Relaxed structures: In2AlSb3

In In2AlSb3, one In atom in 12 (site 4 of 4) was replaced by Mg or Cd. All runs used one cell of 36 atoms, in which the atoms and the lattice relaxed.

Mg substituting for In (site 4 of 4) in In2AlSb3 (P3m1), 1 in 12, relaxed in PBEsol (VASP):
{"group": "P31m", "cell": {"a": 7.779, "c": 22.399}, "sites": [["Al", "1a", 0, 0, 0.0044], ["Al", "2b", "1/3", "2/3", 0.0056], ["Al", "3c", 0, 0.6673, 0.1626], ["In", "1a", 0, 0, 0.3301], ["In", "2b", "1/3", "2/3", 0.3282], ["In", "2b", "1/3", "2/3", 0.6668], ["In", "3c", 0, 0.6642, 0.5013], ["In", "3c", 0, 0.667, 0.8421], ["Mg", "1a", 0, 0, 0.6727], ["Sb", "1a", 0, 0, 0.1249], ["Sb", "1a", 0, 0, 0.4551], ["Sb", "1a", 0, 0, 0.7967], ["Sb", "2b", "1/3", "2/3", 0.1259], ["Sb", "2b", "1/3", "2/3", 0.4533], ["Sb", "2b", "1/3", "2/3", 0.7943], ["Sb", "3c", 0, 0.6653, 0.9686], ["Sb", "3c", 0, 0.6679, 0.2822], ["Sb", "3c", 0, 0.6732, 0.6259]]}

Cd substituting for In (site 4 of 4) in In2AlSb3 (P3m1), 1 in 12, relaxed in PBEsol (VASP):
{"group": "P31m", "cell": {"a": 7.786, "c": 22.36}, "sites": [["Al", "1a", 0, 0, 0.0044], ["Al", "2b", "1/3", "2/3", 0.0052], ["Al", "3c", 0, 0.6671, 0.1625], ["Cd", "1a", 0, 0, 0.6715], ["In", "1a", 0, 0, 0.3299], ["In", "2b", "1/3", "2/3", 0.3282], ["In", "2b", "1/3", "2/3", 0.6679], ["In", "3c", 0, 0.6646, 0.5012], ["In", "3c", 0, 0.6682, 0.8415], ["Sb", "1a", 0, 0, 0.1251], ["Sb", "1a", 0, 0, 0.4553], ["Sb", "1a", 0, 0, 0.7955], ["Sb", "2b", "1/3", "2/3", 0.1258], ["Sb", "2b", "1/3", "2/3", 0.4536], ["Sb", "2b", "1/3", "2/3", 0.7951], ["Sb", "3c", 0, 0.6658, 0.9683], ["Sb", "3c", 0, 0.6677, 0.2823], ["Sb", "3c", 0, 0.6716, 0.6263]]}
